Relaxed structures: FeVSi2

Films of FeVSi2 were cut with (001) or (100) faces. Each has the bulk's composition, and bare surfaces. The in-plane lattice was held at the bulk's, and all atoms relaxed.

The (001) surface of FeVSi2 (P21), 9.1 Å film, relaxed in PBEsol (VASP) (doubtful):
16
Lattice="4.5452 0 0 0 4.5541 0 0 0 21.2023" pbc="T T F"
Si 0.52 1.492 6.552
V 2.763 1.036 6.754
Si 1.621 3.581 7.553
Fe 3.94 2.904 7.953
Si 3.887 0.67 8.797
Fe 1.689 1.529 8.879
V 0.736 3.828 10.036
Si 3.026 2.833 10.145
Si 0.753 1.464 11.058
V 3.009 0.468 11.166
Fe 3.962 2.767 12.323
Si 1.614 3.626 12.405
Fe 1.667 1.393 13.249
Si 3.893 0.715 13.65
V 0.49 3.261 14.448
Si 2.792 2.805 14.65
